Relaxed structures: BaZr3O6

Hydrostatic pressure was applied to BaZr3O6. The atoms and the lattice relaxed at each pressure.

BaZr3O6 (R32), at 5 GPa, relaxed in PBEsol (VASP):
{"group": "R32", "cell": {"a": 5.932, "c": 12.978}, "sites": [["Ba", "3b", 0, 0, 0.5], ["O", "9d", 0, 0.3544, 0], ["O", "9e", 0, 0.5773, 0.5], ["Zr", "3a", 0, 0, 0], ["Zr", "6c", 0, 0, 0.2425]]}

BaZr3O6 (R32), at 10 GPa, relaxed in PBEsol (VASP):
{"group": "R32", "cell": {"a": 5.898, "c": 12.769}, "sites": [["Ba", "3b", 0, 0, 0.5], ["O", "9d", 0, 0.3553, 0], ["O", "9e", 0, 0.5786, 0.5], ["Zr", "3a", 0, 0, 0], ["Zr", "6c", 0, 0, 0.2435]]}

BaZr3O6 (R32), at 15 GPa, relaxed in PBEsol (VASP):
{"group": "R32", "cell": {"a": 5.867, "c": 12.581}, "sites": [["Ba", "3b", 0, 0, 0.5], ["O", "9d", 0, 0.3557, 0], ["O", "9e", 0, 0.58, 0.5], ["Zr", "3a", 0, 0, 0], ["Zr", "6c", 0, 0, 0.2443]]}
